Relaxed structures: Nb48Te15Br

A second Br atom was put on Te sites at different distances from the first, in Br-doped Nb3Te. All runs used one cell of 64 atoms, in which the atoms and the lattice relaxed.

Nb48Te15Br (Pm-3), relaxed in r2SCAN:
{"group": "Pm-3", "cell": {"a": 10.537}, "sites": [["Br", "1a", 0, 0, 0], ["Nb", "12j", 0, 0.2499, 0.3748], ["Nb", "12j", 0, 0.2507, 0.1251], ["Nb", "12k", 0.125, 0.5, 0.25], ["Nb", "12k", 0.2498, 0.375, 0.5], ["Te", "1b", 0.5, 0.5, 0.5], ["Te", "3c", 0, 0.5, 0.5], ["Te", "3d", 0, 0, 0.5], ["Te", "8i", 0.2504, 0.2504, 0.2504]]}

Nb48Te15Br (Pm-3), relaxed in PBEsol:
{"group": "Pm-3", "cell": {"a": 10.447}, "sites": [["Br", "1a", 0, 0, 0], ["Nb", "12j", 0, 0.2499, 0.3749], ["Nb", "12j", 0, 0.2503, 0.125], ["Nb", "12k", 0.125, 0.5, 0.2501], ["Nb", "12k", 0.2499, 0.375, 0.5], ["Te", "1b", 0.5, 0.5, 0.5], ["Te", "3c", 0, 0.5, 0.5], ["Te", "3d", 0, 0, 0.5], ["Te", "8i", 0.2503, 0.2503, 0.2503]]}

Nb24Te7Br (R3), close pair, relaxed in r2SCAN:
{"group": "R3", "cell": {"a": 14.893, "c": 18.234}, "sites": [["Br", "3a", 0, 0, 0.0048], ["Br", "3a", 0, 0, 0.7452], ["Nb", "9b", 0, 0.6251, 0.375], ["Nb", "9b", 0, 0.1247, 0.875], ["Nb", "9b", 0.0001, 0.3748, 0.1249], ["Nb", "9b", 0.0003, 0.8744, 0.6246], ["Nb", "9b", 0.0413, 0.708, "5/24"], ["Nb", "9b", 0.0415, 0.3334, 0.9585], ["Nb", "9b", 0.0415, 0.208, 0.7085], ["Nb", "9b", 0.0418, 0.8333, 0.4584], ["Nb", "9b", 0.0418, 0.2083, 0.2082], ["Nb", "9b", 0.0424, 0.833, 0.9578], ["Nb", "9b", 0.125, 0, 0.375], ["Nb", "9b", 0.1259, 0.1256, 0.1254], ["Nb", "9b", 0.1663, 0.709, 0.4588], ["Nb", "9b", 0.1666, 0.7085, 0.9583], ["Nb", "9b", 0.1668, 0.4586, 0.7082], ["Nb", "9b", 0.1669, 0.4584, 0.2085], ["Te", "3a", 0, 0, 0.2505], ["Te", "3a", 0, 0, 0.4995], ["Te", "9b", 0.0001, 0.4996, 0.25], ["Te", "9b", 0.0006, 0.5005, 0.9998], ["Te", "9b", 0.1663, 0.3334, 0.8333], ["Te", "9b", 0.1668, 0.8329, 0.0835]]}

Nb24Te7Br (R3), close pair, relaxed in PBEsol:
{"group": "R3", "cell": {"a": 14.764, "c": 18.077}, "sites": [["Br", "3a", 0, 0, 0.0026], ["Br", "3a", 0, 0, 0.7473], ["Nb", "9b", 0, 0.6252, 0.375], ["Nb", "9b", 0, 0.3749, 0.625], ["Nb", "9b", 0, 0.1245, 0.875], ["Nb", "9b", 0.0001, 0.8748, 0.625], ["Nb", "9b", 0.0414, 0.7081, 0.2083], ["Nb", "9b", 0.0416, 0.2079, 0.7085], ["Nb", "9b", 0.0416, 0.3333, 0.4583], ["Nb", "9b", 0.0418, 0.8333, 0.4584], ["Nb", "9b", 0.0418, 0.2083, 0.2082], ["Nb", "9b", 0.0419, 0.8333, 0.9581], ["Nb", "9b", 0.125, 0, 0.375], ["Nb", "9b", 0.1253, 0.1252, 0.125], ["Nb", "9b", 0.1666, 0.7086, 0.4586], ["Nb", "9b", 0.1666, 0.7084, 0.9583], ["Nb", "9b", 0.1669, 0.4584, 0.2084], ["Nb", "9b", 0.167, 0.4588, 0.7081], ["Te", "3a", 0, 0, 0.2504], ["Te", "3a", 0, 0, 0.4996], ["Te", "9b", 0.0002, 0.4998, 0.25], ["Te", "9b", 0.0004, 0.5002, 0.9999], ["Te", "9b", 0.1665, 0.3336, 0.8333], ["Te", "9b", 0.1668, 0.8331, 0.0834]]}

Nb24Te7Br (Pmmm), middle pair, relaxed in r2SCAN:
{"group": "Pmmm", "cell": {"a": 5.258, "b": 10.534, "c": 10.536}, "sites": [["Br", "1a", 0, 0, 0], ["Nb", "2o", 0.5, 0.1254, 0], ["Nb", "2o", 0.5, 0.3747, 0], ["Nb", "2p", 0.5, 0.1249, 0.5], ["Nb", "2p", 0.5, 0.3749, 0.5], ["Nb", "4u", 0, 0.2498, 0.3749], ["Nb", "4u", 0, 0.2502, 0.1249], ["Nb", "4w", 0.2504, 0, 0.2505], ["Nb", "4x", 0.2499, 0.5, 0.2498], ["Te", "1c", 0, 0, 0.5], ["Te", "1e", 0, 0.5, 0], ["Te", "1g", 0, 0.5, 0.5], ["Te", "4v", 0.5, 0.2508, 0.2508]]}

Nb24Te7Br (Pmmm), middle pair, relaxed in PBEsol:
{"group": "Pmmm", "cell": {"a": 5.214, "b": 10.439, "c": 10.446}, "sites": [["Br", "1a", 0, 0, 0], ["Nb", "2o", 0.5, 0.1249, 0], ["Nb", "2o", 0.5, 0.3747, 0], ["Nb", "2p", 0.5, 0.125, 0.5], ["Nb", "2p", 0.5, 0.3749, 0.5], ["Nb", "4u", 0, 0.2497, 0.1248], ["Nb", "4u", 0, 0.2498, 0.3749], ["Nb", "4w", 0.25, 0, 0.2499], ["Nb", "4x", 0.2499, 0.5, 0.2499], ["Te", "1c", 0, 0, 0.5], ["Te", "1e", 0, 0.5, 0], ["Te", "1g", 0, 0.5, 0.5], ["Te", "4v", 0.5, 0.2506, 0.2506]]}

Nb24Te7Br (Cmmm), far pair, relaxed in r2SCAN:
{"group": "Cmmm", "cell": {"a": 10.524, "b": 10.537, "c": 10.537}, "sites": [["Br", "2a", 0, 0, 0], ["Nb", "8n", 0, 0.25, 0.3748], ["Nb", "8n", 0, 0.2515, 0.125], ["Nb", "8o", 0.125, 0, 0.2504], ["Nb", "8o", 0.1253, 0.5, 0.2502], ["Nb", "8p", 0.2499, 0.3748, 0], ["Nb", "8q", 0.2498, 0.1249, 0.5], ["Te", "2b", 0, 0.5, 0], ["Te", "2c", 0, 0.5, 0.5], ["Te", "2d", 0, 0, 0.5], ["Te", "8m", 0.25, 0.25, 0.2509]]}

Nb24Te7Br (Cmmm), far pair, relaxed in PBEsol:
{"group": "Cmmm", "cell": {"a": 10.433, "b": 10.444, "c": 10.447}, "sites": [["Br", "2a", 0, 0, 0], ["Nb", "8n", 0, 0.25, 0.3748], ["Nb", "8n", 0, 0.2506, 0.1249], ["Nb", "8o", 0.1248, 0, 0.2498], ["Nb", "8o", 0.1253, 0.5, 0.2501], ["Nb", "8p", 0.2499, 0.125, 0], ["Nb", "8q", 0.25, 0.3751, 0.5], ["Te", "2b", 0, 0.5, 0], ["Te", "2c", 0, 0.5, 0.5], ["Te", "2d", 0, 0, 0.5], ["Te", "8m", 0.25, 0.25, 0.2506]]}
